Relaxed structures: Ir2ZnGa

In Ir2ZnGa, a fraction x of the Ga atoms was replaced by Al. Every composition used one cell of 12 atoms with 3 of these sites, and the atoms and the lattice relaxed.

Ir2ZnGa (I4/mmm), relaxed in r2SCAN (our DFT code):
{"group": "I4/mmm", "cell": {"a": 4.252, "c": 6.023}, "sites": [["Ga", "2b", 0, 0, 0.5], ["Ir", "4d", 0, 0.5, 0.25], ["Zn", "2a", 0, 0, 0]]}

Ir2ZnGa (I4/mmm), relaxed in PBEsol (our DFT code):
{"group": "I4/mmm", "cell": {"a": 4.24, "c": 6.005}, "sites": [["Ga", "2b", 0, 0, 0.5], ["Ir", "4d", 0, 0.5, 0.25], ["Zn", "2a", 0, 0, 0]]}

Ir2ZnGa (started in I4/mmm), relaxed in MS-B86bl (VASP):
{"group": "Immm", "cell": {"a": 4.245, "b": 4.252, "c": 6.0}, "sites": [["Ga", "2c", 0, 0, 0.5], ["Ir", "4j", 0, 0.5, 0.2498], ["Zn", "2a", 0, 0, 0]]}

Ir2ZnGa (I4/mmm), relaxed in r2SCAN+SOC (our DFT code):
{"group": "I4/mmm", "cell": {"a": 4.254, "c": 6.021}, "sites": [["Ga", "2b", 0, 0, 0.5], ["Ir", "4d", 0, 0.5, 0.25], ["Zn", "2a", 0, 0, 0]]}

Ir2ZnGa (started in I4/mmm), relaxed in HSE06 (our DFT code):
{"group": "Immm", "cell": {"a": 4.251, "b": 4.252, "c": 6.023}, "sites": [["Ga", "2c", 0, 0, 0.5], ["Ir", "4j", 0, 0.5, 0.2501], ["Zn", "2a", 0, 0, 0]]}

Ir6Zn3AlGa2 (Immm), relaxed in PBEsol (our DFT code):
{"group": "Immm", "cell": {"a": 4.235, "b": 5.998, "c": 12.705}, "sites": [["Al", "2d", 0, 0.5, 0], ["Ga", "4j", 0, 0.5, 0.333], ["Ir", "4h", 0, 0.2505, 0.5], ["Ir", "8l", 0, 0.2499, 0.1666], ["Zn", "2a", 0, 0, 0], ["Zn", "4i", 0, 0, 0.3347]]}

Ir6Zn3AlGa2 (Immm), relaxed in MS-B86bl (VASP):
{"group": "Immm", "cell": {"a": 4.245, "b": 5.996, "c": 12.724}, "sites": [["Al", "2d", 0, 0.5, 0], ["Ga", "4j", 0, 0.5, 0.3331], ["Ir", "4h", 0, 0.2507, 0.5], ["Ir", "8l", 0, 0.2499, 0.1667], ["Zn", "2a", 0, 0, 0], ["Zn", "4i", 0, 0, 0.3347]]}

Ir6Zn3AlGa2 (Immm), relaxed in r2SCAN+SOC (our DFT code):
{"group": "Immm", "cell": {"a": 4.247, "b": 6.013, "c": 12.743}, "sites": [["Al", "2d", 0, 0.5, 0], ["Ga", "4j", 0, 0.5, 0.333], ["Ir", "4h", 0, 0.2501, 0.5], ["Ir", "8l", 0, 0.25, 0.1665], ["Zn", "2a", 0, 0, 0], ["Zn", "4i", 0, 0, 0.3347]]}

Ir6Zn3AlGa2 (Immm), relaxed in HSE06 (our DFT code):
{"group": "Immm", "cell": {"a": 4.244, "b": 6.013, "c": 12.736}, "sites": [["Al", "2d", 0, 0.5, 0], ["Ga", "4j", 0, 0.5, 0.3331], ["Ir", "4h", 0, 0.2495, 0.5], ["Ir", "8l", 0, 0.2504, 0.1662], ["Zn", "2a", 0, 0, 0], ["Zn", "4i", 0, 0, 0.3343]]}

Ir6Zn3Al2Ga (Immm), relaxed in PBEsol (our DFT code):
{"group": "Immm", "cell": {"a": 4.23, "b": 5.99, "c": 12.689}, "sites": [["Al", "4j", 0, 0.5, 0.3336], ["Ga", "2d", 0, 0.5, 0], ["Ir", "4h", 0, 0.2497, 0.5], ["Ir", "8l", 0, 0.2503, 0.1667], ["Zn", "2a", 0, 0, 0], ["Zn", "4i", 0, 0, 0.3319]]}

Ir6Zn3Al2Ga (Immm), relaxed in MS-B86bl (VASP):
{"group": "Immm", "cell": {"a": 4.24, "b": 5.993, "c": 12.708}, "sites": [["Al", "4j", 0, 0.5, 0.3336], ["Ga", "2d", 0, 0.5, 0], ["Ir", "4h", 0, 0.2495, 0.5], ["Ir", "8l", 0, 0.2505, 0.1666], ["Zn", "2a", 0, 0, 0], ["Zn", "4i", 0, 0, 0.332]]}

Ir6Zn3Al2Ga (Immm), relaxed in HSE06 (our DFT code):
{"group": "Immm", "cell": {"a": 4.237, "b": 6.002, "c": 12.714}, "sites": [["Al", "4j", 0, 0.5, 0.3335], ["Ga", "2d", 0, 0.5, 0], ["Ir", "4h", 0, 0.2506, 0.5], ["Ir", "8l", 0, 0.2499, 0.167], ["Zn", "2a", 0, 0, 0], ["Zn", "4i", 0, 0, 0.3324]]}

Ir2ZnAl (started in I4/mmm), relaxed in MS-B86bl (VASP):
{"group": "Immm", "cell": {"a": 4.229, "b": 4.236, "c": 5.991}, "sites": [["Al", "2c", 0, 0, 0.5], ["Ir", "4j", 0, 0.5, 0.2499], ["Zn", "2a", 0, 0, 0]]}
